Relaxed structures: Ni2GaAl

Biaxial strain was applied to Ni2GaAl in the (110) plane. Positive strain is tensile. Indices refer to the conventional cell of the ordered crystal (P4/mmm). On the cubic axes of the simpler crystal in which Al and Ga aren't told apart, (110) is of the type {100}. The atoms and the rest of the lattice relaxed, so that the only stress is the imposed one.

Ni2GaAl (P4/mmm), relaxed in PBE (Quantum ESPRESSO):
{"group": "P4/mmm", "cell": {"a": 4.093, "c": 2.927}, "sites": [["Al", "1b", 0, 0, 0.5], ["Ga", "1d", 0.5, 0.5, 0.5], ["Ni", "2f", 0, 0.5, 0]]}

Ni2GaAl (P4/mmm), -2% biaxial strain in the (110) plane, relaxed in PBE (Quantum ESPRESSO):
{"group": "Cmmm", "cell": {"a": 5.673, "b": 5.971, "c": 2.869}, "sites": [["Al", "2d", 0, 0, 0.5], ["Ga", "2c", 0, 0.5, 0.5], ["Ni", "4e", 0.25, 0.25, 0]]}

Ni2GaAl (P4/mmm), -1% biaxial strain in the (110) plane, relaxed in PBE (Quantum ESPRESSO):
{"group": "Cmmm", "cell": {"a": 5.73, "b": 5.875, "c": 2.898}, "sites": [["Al", "2d", 0, 0, 0.5], ["Ga", "2c", 0, 0.5, 0.5], ["Ni", "4e", 0.25, 0.25, 0]]}

Ni2GaAl (P4/mmm), +1% biaxial strain in the (110) plane, relaxed in PBE (Quantum ESPRESSO):
{"group": "Cmmm", "cell": {"a": 5.709, "b": 5.846, "c": 2.956}, "sites": [["Al", "2d", 0, 0, 0.5], ["Ga", "2c", 0, 0.5, 0.5], ["Ni", "4e", 0.25, 0.25, 0]]}

Ni2GaAl (P4/mmm), +2% biaxial strain in the (110) plane, relaxed in PBE (Quantum ESPRESSO):
{"group": "Cmmm", "cell": {"a": 5.634, "b": 5.904, "c": 2.986}, "sites": [["Al", "2d", 0, 0, 0.5], ["Ga", "2c", 0, 0.5, 0.5], ["Ni", "4e", 0.25, 0.25, 0]]}

Ni2GaAl (P4/mmm), +2% biaxial strain in the (110) plane, other dimensions held, relaxed in PBE (Quantum ESPRESSO):
{"group": "Cmmm", "cell": {"a": 5.788, "b": 5.904, "c": 2.986}, "sites": [["Al", "2d", 0, 0, 0.5], ["Ga", "2c", 0, 0.5, 0.5], ["Ni", "4e", 0.25, 0.25, 0]]}
